Relaxed structures: SnPtS2Se2

The amount of Bi in SnPtS2Se2 was varied, by putting it in place of one Pt atom (site 2 of 2) in cells of 36 and 24 atoms. In each cell the atoms and the lattice relaxed.

Bi substituting for Pt (site 2 of 2) in SnPtS2Se2 (P3m1), 16.7% Bi, spin-polarized, relaxed in r2SCAN+D3(BJ) (VASP):
{"group": "P31m", "cell": {"a": 6.411, "c": 23.318}, "sites": [["Bi", "1a", 0, 0, 0.1988], ["Pt", "1a", 0, 0, 0.6903], ["Pt", "2b", "1/3", "2/3", 0.1887], ["Pt", "2b", "1/3", "2/3", 0.6904], ["S", "1a", 0, 0, 0.8649], ["S", "2b", "1/3", "2/3", 0.8651], ["S", "3c", 0, 0.6114, 0.2472], ["S", "3c", 0, 0.6668, 0.7407], ["S", "3c", 0, 0.6676, 0.5073], ["Se", "1a", 0, 0, 0.3754], ["Se", "2b", "1/3", "2/3", 0.3762], ["Se", "3c", 0, 0.3334, 0.6352], ["Se", "3c", 0, 0.3507, 0.128], ["Se", "3c", 0, 0.6674, 0.9964], ["Sn", "3c", 0, 0.3332, 0.9271], ["Sn", "3c", 0, 0.3334, 0.4447]]}

Bi substituting for Pt (site 2 of 2) in SnPtS2Se2 (P3m1), 16.7% Bi, spin-polarized, relaxed in PBE+D3(BJ) (VASP):
{"group": "P31m", "cell": {"a": 6.44, "c": 22.375}, "sites": [["Bi", "1a", 0, 0, 0.2008], ["Pt", "1a", 0, 0, 0.69], ["Pt", "2b", "1/3", "2/3", 0.186], ["Pt", "2b", "1/3", "2/3", 0.6902], ["S", "1a", 0, 0, 0.8635], ["S", "2b", "1/3", "2/3", 0.8638], ["S", "3c", 0, 0.3318, 0.5108], ["S", "3c", 0, 0.3331, 0.7422], ["S", "3c", 0, 0.3949, 0.2472], ["Se", "1a", 0, 0, 0.3717], ["Se", "2b", "1/3", "2/3", 0.3726], ["Se", "3c", 0, 0.3324, 0.0024], ["Se", "3c", 0, 0.6571, 0.124], ["Se", "3c", 0, 0.6663, 0.6328], ["Sn", "3c", 0, 0.6665, 0.4448], ["Sn", "3c", 0, 0.6669, 0.9288]]}

Bi substituting for Pt (site 2 of 2) in SnPtS2Se2 (P3m1), 25% Bi, spin-polarized, relaxed in r2SCAN+D3(BJ) (VASP):
24
Lattice="-3.2146 0 1.856 3.2146 0 1.856 0 46.7602 0" pbc="T T T"
S 0 5.819 0
S 0 11.22 0
S 0 17.23 0
Se 0 23.77 0
S 0 29.709 0
S 0 35.116 0
S 0 41.162 0
Se 0 46.635 0
Sn 1.072 1.486 1.856
S -1.072 2.925 1.856
Pt -1.072 6.987 1.856
Se 1.072 8.267 1.856
Sn 1.072 12.681 1.856
Se -1.072 14.277 1.856
Bi -1.072 18.893 1.856
Se 1.072 20.708 1.856
Sn 1.072 25.38 1.856
S -1.072 26.826 1.856
Pt -1.072 30.876 1.856
Se 1.072 32.157 1.856
Sn 1.072 36.575 1.856
Se -1.072 38.17 1.856
Pt -1.072 42.33 1.856
Se 1.072 43.612 1.856

Bi substituting for Pt (site 2 of 2) in SnPtS2Se2 (P3m1), 25% Bi, spin-polarized, relaxed in PBE+D3(BJ) (VASP):
24
Lattice="-3.2225 0 1.8605 3.2225 0 1.8605 0 45.1585 0" pbc="T T T"
S 0 5.543 0
S 0 10.64 0
S 0 16.492 0
Se 0 22.92 0
S 0 28.737 0
S 0 33.89 0
S 0 39.776 0
Se 0 44.931 0
Sn 1.074 1.413 1.861
S -1.074 2.861 1.861
Pt -1.074 6.705 1.861
Se 1.074 7.986 1.861
Sn 1.074 12.127 1.861
Se -1.074 13.74 1.861
Bi -1.074 18.169 1.861
Se 1.074 20.085 1.861
Sn 1.074 24.561 1.861
S -1.074 26.024 1.861
Pt -1.074 29.899 1.861
Se 1.074 31.179 1.861
Sn 1.074 35.369 1.861
Se -1.074 36.983 1.861
Pt -1.074 40.94 1.861
Se 1.074 42.222 1.861
